Relaxed structures: ZrSi

Superlattices of ZrSi and ZrGe were built with (010) interfaces. Each has n planes of Si and then n of Ge, and n was varied. Each stands free: its atoms and lattice relaxed, so the two kinds of layer share one in-plane lattice. The two pure crystals are given unstrained, in the same structure.

ZrSi (Pnma), relaxed in r2SCAN (VASP):
{"group": "Pnma", "cell": {"a": 7.007, "b": 3.793, "c": 5.316}, "sites": [["Si", "4c", 0.0424, 0.25, 0.6368], ["Zr", "4c", 0.1759, 0.25, 0.1251]]}

Zr2SiGe (Pmc21), 1 + 1 superlattice, relaxed in PBEsol (VASP):
{"group": "Pmc2_1", "cell": {"a": 3.827, "b": 5.325, "c": 6.991}, "sites": [["Ge", "2a", 0, 0.1053, 0.9556], ["Si", "2b", 0.5, 0.396, 0.0454], ["Zr", "2a", 0, 0.3806, 0.3232], ["Zr", "2b", 0.5, 0.1254, 0.6759]]}

Zr2SiGe (P21/c), 2 + 2 superlattice, relaxed in PBEsol (VASP):
{"group": "P2_1/c", "cell": {"a": 7.668, "b": 5.321, "c": 6.985, "beta": 90.02}, "sites": [["Ge", "4e", 0.3727, 0.15, 0.5459], ["Si", "4e", 0.1224, 0.6408, 0.9568], ["Zr", "4e", 0.1209, 0.1246, 0.8246], ["Zr", "4e", 0.3706, 0.6318, 0.6779]]}

ZrGe (Pnma), relaxed in r2SCAN (VASP):
{"group": "Pnma", "cell": {"a": 7.097, "b": 3.92, "c": 5.405}, "sites": [["Ge", "4c", 0.0475, 0.25, 0.653], ["Zr", "4c", 0.1776, 0.25, 0.1318]]}
